Ru5Ir3AgCu (P3m1)

The starting structure is that of RuIr (P-6m2), with 1/5 of the Ir replaced by Ag and 1/5 of the Ir replaced by Cu in one ordered arrangement.

Structure relaxed by PBEsol in our DFT code. Relaxed separately: the machine-learned potential PET-OMat-S and the hybrid HSE06 (our DFT code).

Computing times, on virtual CPUs of a shared AMD EPYC server
Method | k-points | One run
PBEsol (our DFT code) | 15×15×2 | 1.7 min on 2 CPUs
OFR2 (VASP) | 15×15×2 | not given
HSE06 (our DFT code) | 14×14×2 | 3.2 min on 16 CPUs
PET-OMat-S | n/a | under 1 s on 1 CPU
PBEsol+DMFT (w2dynamics) | 14×14×2 | not given
One run is the wall time to compute the 10-atom cell from scratch, at fixed geometry with those k-points, plus any analysis of its bands, orbitals and charges, which differs between methods. DMFT's k-points and times are for primitive cells, which can have fewer atoms, and one run covers its bands and all the iterations of its loop.

HSE06 tends to make a metal's bands too wide and its moments too large, so a GGA is often nearer to measurement. The density of states is a broadened average over interpolated bands, and can be 20% or more from the value at the Fermi level itself. The spins were started parallel, and another order may lie lower. The k-mesh alone can make changes of about 3% in the density of states, so its trend here is hardly resolved.

data_Ru5Ir3AgCu
_symmetry_space_group_name_H-M 'P3m1'
_symmetry_Int_Tables_number 156
_cell_length_a 2.696
_cell_length_b 2.696
_cell_length_c 21.888
_cell_angle_alpha 90
_cell_angle_beta 90
_cell_angle_gamma 120
loop_
_atom_site_label
_atom_site_fract_x
_atom_site_fract_y
_atom_site_fract_z
Cu1 0.3333 0.6667 0.7058
Ru1 0 0 0.9983
Ru2 0 0 0.1964
Ru3 0 0 0.3918
Ru4 0 0 0.611
Ru5 0 0 0.8026
Ag1 0.3333 0.6667 0.5017
Ir1 0.3333 0.6667 0.0974
Ir2 0.3333 0.6667 0.2954
Ir3 0.3333 0.6667 0.8995

At 0 K, PBEsol finds no imaginary vibration at the zone centre. In PBEsol it is unstable against its elements.

Property | Method and value
Formation energy (eV/atom) | PBEsol gives 0.163, PET-OMat-S gives 0.159
Bulk modulus (GPa) | PET-OMat-S gives 243
Density of states within 0.4 eV of E_F (states/eV per atom) | PBEsol gives 1.01, HSE06 gives 0.67

r2SCAN in our DFT code has no result, as its electronic state failed the program's own checks.